FeCo3B2 (Fmm2)

FeCo3B2 was built from MnNi3B2 (Fmm2; itself made from Ni2B by substitution) by replacing Mn by Fe, then replacing Ni by Co.

Method
We optimised the atoms and lattice with plane-wave PBE in VASP, keeping the symmetry. For comparison we relaxed it with the machine-learned potential SevenNet-l3i5.

Computing times, on virtual CPUs of a shared server
Method | k-points | One run
PBE (VASP) | 12×12×12 | 2.5 min on 8 CPUs
SevenNet-l3i5 | n/a | under 1 s on 1 CPU
One run is the wall time to compute the 6-atom cell from scratch, at fixed geometry with those k-points, plus any analysis of its bands, orbitals and charges, which differs between methods.

The density of states is a broadened average over interpolated bands, and can be 20% or more from the value at the Fermi level itself. Bulk FeCo3B2 was computed with parallel spins. At its relaxed geometry under PBE, one antiparallel start ends about 50 meV per magnetic atom higher, and no other order was tried.

Structure
The crystal is orthorhombic (Fmm2). Its primitive cell in POSCAR format:
FeCo3B2
1.0
-5.0023 0.0236 0
-2.4699 -2.4892 2.1104
-2.5324 2.5128 2.1104
B Fe Co
2 1 3
Direct
0.7517 0.7517 0.7483
0.2517 0.2517 0.2483
0.666 0.666 0.334
0.8333 0.166 0.834
0.3314 0.3314 0.6686
0.166 0.8333 0.1667

Stability
At 0 K, SevenNet-l3i5 finds no imaginary vibration in a supercell of 48 atoms.

Properties
Property | PBE | SevenNet-l3i5
Formation energy (eV/atom) | −0.262 | −0.316
Spin moment per atom (μB) | 0.89 | n/a
Volume per atom (Å³) | 8.80 | 8.75
Bulk modulus (GPa) | n/a | 240
Density of states at E_F (states/eV per atom) | 0.99 | n/a

It has no band gap in PBE, and the states at the Fermi level are mainly Co d and Fe d.